Crystal record: ScInN2 (C2)

The starting structure is that of ScN (Fm-3m), with 1/2 of the Sc replaced by In in one ordered arrangement.

Structure relaxed by PBE in a DFT program. Also run on that structure: the hybrid r2SCANh and r2SCAN+D3(BJ). Relaxed separately: the machine-learned potential PET-OMAD-S.

The crystal is monoclinic, C2 (No. 5), with a = 5.665 Å, b = 9.751 Å, c = 5.665 Å, β = 109.6°. Its sites are N 4c (0.245, 0.504, 0.246), 4c (0.245, 0.171, 0.246), 4c (0.257, 0.826, 0.243); Sc 2a (0, 0.666, 0), 2b (0, 0.167, 1/2), 2a (0, 0.331, 0); In 2a (0, 0.999, 0), 2b (0, 0.501, 1/2), 2b (0, 0.835, 1/2). Sc has 6 N at 2.24 to 2.33 Å; In has 6 N at 2.31 to 2.38 Å.

At 0 K, PBE finds no imaginary vibration at the zone centre.

Band gap (eV): PBE gives 1.71, r2SCANh gives 2.79, r2SCAN+D3(BJ) gives 2.17
Formation energy (eV/atom): PBE gives −0.731, PET-OMAD-S gives −0.920
Volume per atom (Å³): PBE gives 12.28, PET-OMAD-S gives 11.88
Mean static permittivity: PBE gives 53.2
Bulk modulus (GPa): PBE gives 177, PET-OMAD-S gives 179
Harmonic-mean electron mass (m_e): PBE gives 0.206, r2SCAN+D3(BJ) gives 0.228
Harmonic-mean hole mass (m_e): r2SCAN+D3(BJ) gives 1.49
Mean electronic permittivity: PBE gives 9.63
Shear modulus (GPa): PBE gives 103, PET-OMAD-S gives 105

In PBE the gap is nearly direct; the valence edge is mainly N p; the conduction edge is mainly N s and In s.

Computing times, on virtual CPUs of a shared Intel Xeon (Granite Rapids) server
Method | k-points | One run
PBE | 5×5×5 | 1.9 min on 1 CPU
r2SCAN+D3(BJ) | 5×5×5 | 3.6 min on 2 CPUs
r2SCANh | 3×3×3 | 4.7 min on 1 CPU
PET-OMAD-S | n/a | under 1 s on 1 CPU
One run is the wall time to compute the 12-atom cell from scratch, at fixed geometry with those k-points, plus any analysis of its bands, orbitals and charges, which differs between methods.